Crystal record: KRbAl2Te4 (P2/m)

This crystal was modelled from RbAlS2 (Ama2) by replacing 50% of the Rb by K in an ordered pattern, then replacing S by Te.

Our DFT code relaxed the cell in r2SCAN, with our DFT code's soft PAW datasets, plane waves to 500 eV, Gaussian smearing of 0.02 eV. That geometry also served for G0W0@HSE06 (VASP). A copy was also relaxed with PBEsol (VASP).

Computing times, on virtual CPUs of a shared AMD EPYC server
Method | k-points | One run
r2SCAN (our DFT code) | 5×4×4 | 85 s on 1 CPU
PBEsol (VASP) | 5×4×4 | not given
r2SCAN+D3(BJ) (our DFT code) | 5×4×4 | 42 s on 1 CPU
TASK (GPAW) | 5×4×4 | not given
HSE06 (VASP) | 3×3×3 | not given
HISS+SOC (our DFT code) | 3×3×3 | 3 min on 4 CPUs
G0W0@HSE06 (VASP) | 2×2×2 | not given
evGW0@r2SCAN (VASP) | 2×2×2 | not given
G0W0+BSE (VASP) | 4×4×4 | not given
One run is the wall time to compute the 8-atom cell from scratch, at fixed geometry with those k-points, plus any analysis of its bands, orbitals and charges, which differs between methods. The time of a method with +BSE in its name includes its semilocal bands and screening, but not the run whose gap it borrows.

An atom moved by 1.2 Å as the cell relaxed, so its bonds may not be those that it was built with. The cell's proportions changed by 30% as it relaxed. The G0W0@HSE06 k-mesh misses a band edge, which was reached by a step of 0.53 eV along the r2SCAN bands. Spin-orbit coupling is left out of the properties listed below, though the crystal holds Te.

The crystal is monoclinic (P2/m). Its primitive cell in extended XYZ format, in Å:
8
Lattice="6.5859 0 0 0 7.2458 3.204 0 -7.1625 3.1034" pbc="T T T"
Al 6.585 0.029 2.233
Al 3.294 0.029 2.233
Te 1.646 1.52 3.638
Te 4.939 -1.393 3.698
Te 1.646 -1.461 0.829
Te 4.939 1.452 0.768
K 1.646 -3.552 3.785
Rb 4.939 3.652 3.835

Band gap (eV): r2SCAN gives 2.08, G0W0@HSE06 gives 3.23, PBEsol gives 1.60
Formation energy (eV/atom): r2SCAN gives −0.931, PBEsol gives −0.714
Volume per atom (Å³): r2SCAN gives 37.40, PBEsol gives 35.74
Mean static permittivity: PBEsol gives 12.8

In r2SCAN the gap is indirect; the valence edge is mainly Te p; the conduction edge is mainly Al s and Te p. The self-consistent evGW0@r2SCAN in the program VASP gives a band gap of 3.28 eV. Local-orbital LDA in the program SIESTA has no result, as its relaxation didn't settle in 14 steps. Excitons were added by the Bethe-Salpeter equation (G0W0+BSE, in VASP), on r2SCAN bands moved rigidly to the gap of G0W0@HSE06. The equation's k-mesh and limited bands can put its refractive index 5% off, or 10% near the absorption edge. Too narrow a borrowed gap puts the excitons too low by as much, and an index too high. In G0W0+BSE, the mean refractive index at 589 nm is 2.34.

At 0 K, r2SCAN finds no imaginary vibration at the zone centre, though PBEsol in our DFT code finds almost no stiffness against one strain.